Relaxed structures: TaNbO5

In TaNbO5, every Nb atom was replaced by V or Sb. Each began in the structure of TaNbO5, and the atoms and the lattice relaxed within its symmetry.

TaVO5 (P2/m), unstable to distortion according to a learned potential, relaxed in PBEsol (VASP):
{"group": "P2/m", "cell": {"a": 6.046, "b": 3.648, "c": 7.104, "beta": 95.25}, "sites": [["O", "1a", 0, 0, 0], ["O", "1g", 0.5, 0, 0.5], ["O", "2m", 0.1377, 0, 0.6404], ["O", "2m", 0.4153, 0, 0.146], ["O", "2n", 0.1742, 0.5, 0.3042], ["O", "2n", 0.2758, 0.5, 0.887], ["Ta", "2m", 0.2131, 0, 0.3724], ["V", "2m", 0.2717, 0, 0.904]]}

TaSbO5 (P2/m), unstable to distortion according to a learned potential, relaxed in PBEsol (VASP):
{"group": "P2/m", "cell": {"a": 6.258, "b": 3.778, "c": 7.277, "beta": 93.08}, "sites": [["O", "1a", 0, 0, 0], ["O", "1g", 0.5, 0, 0.5], ["O", "2m", 0.1201, 0, 0.6352], ["O", "2m", 0.4025, 0, 0.148], ["O", "2n", 0.1878, 0.5, 0.3332], ["O", "2n", 0.2983, 0.5, 0.8515], ["Sb", "2m", 0.2738, 0, 0.8859], ["Ta", "2m", 0.2226, 0, 0.3765]]}

TaVO5 (P2/m), held on the lattice of TaNbO5, relaxed in PBEsol (VASP):
{"group": "P2/m", "cell": {"a": 6.194, "b": 3.783, "c": 7.33, "beta": 90.35}, "sites": [["O", "1c", 0, 0, 0.5], ["O", "1d", 0.5, 0, 0], ["O", "2m", 0.1145, 0, 0.8524], ["O", "2m", 0.3886, 0, 0.364], ["O", "2n", 0.2075, 0.5, 0.1559], ["O", "2n", 0.2854, 0.5, 0.6138], ["Ta", "2m", 0.2191, 0, 0.1013], ["V", "2m", 0.272, 0, 0.5801]]}
